Crystal record: ZnBe2S2Se (C222)

This crystal was modelled from CdHg2S2Se (C2; itself made from HgS by substitution) by replacing Cd by Zn, then replacing Hg by Be.

How was it computed?
VASP relaxed the cell in PBEsol, with PBE PAW potentials (Be, S, Zn, Se), a 450 eV cutoff, Gaussian smearing of 0.02 eV. A copy was also relaxed with the machine-learned potential PET-OMAD-S and r2SCAN (VASP).

Computing times, on virtual CPUs of a shared Intel Xeon server
Method | k-points | One run
PBEsol (VASP) | 8×8×3 | 37 s on 1 CPU
r2SCAN (VASP) | 8×8×3 | 3.9 min on 1 CPU
PET-OMAD-S | n/a | under 1 s on 1 CPU
One run is the wall time to compute the 6-atom cell from scratch, at fixed geometry with those k-points, plus any analysis of its bands, orbitals and charges, which differs between methods.

The cell's proportions changed by 26% as it relaxed. The formation energy's elemental references include the S8 molecule.

Where are the atoms?
The crystal is orthorhombic (C222). Its primitive cell in extended XYZ format, in Å:
6
Lattice="3.2422 -1.734 0.0013 3.2422 1.734 0.0013 -0.0036 0 8.172" pbc="T T T"
S 4.862 0.867 2.614
S 1.619 0.867 5.561
Se 3.242 0 0.001
Zn 3.24 0 4.087
Be 1.618 -0.867 6.809
Be 4.863 -0.867 1.366

Be has 2 S at 2.14 and 2 Se at 2.29 Å; Zn has 4 S at 2.36 Å.

What does the calculation predict?
Property | Method and value
Band gap (eV) | PBEsol gives 1.70, r2SCAN gives 2.17
Formation energy (eV/atom) | PBEsol gives −0.664, PET-OMAD-S gives −0.677, r2SCAN gives −0.765
Volume per atom (Å³) | PBEsol gives 15.31, PET-OMAD-S gives 15.30, r2SCAN gives 15.70
Mean static permittivity | PBEsol gives 13.2
Bulk modulus (GPa) | PBEsol gives 93, PET-OMAD-S gives 90
Harmonic-mean electron mass (m_e) | PBEsol gives 0.286, r2SCAN gives 0.300

In PBEsol the gap is indirect; the valence edge is mainly Se p. The hybrid HSE06 in the program VASP has no result, as its relaxation didn't settle in 14 steps.

What is known of its stability?
At 0 K, PBEsol finds no imaginary vibration at the zone centre.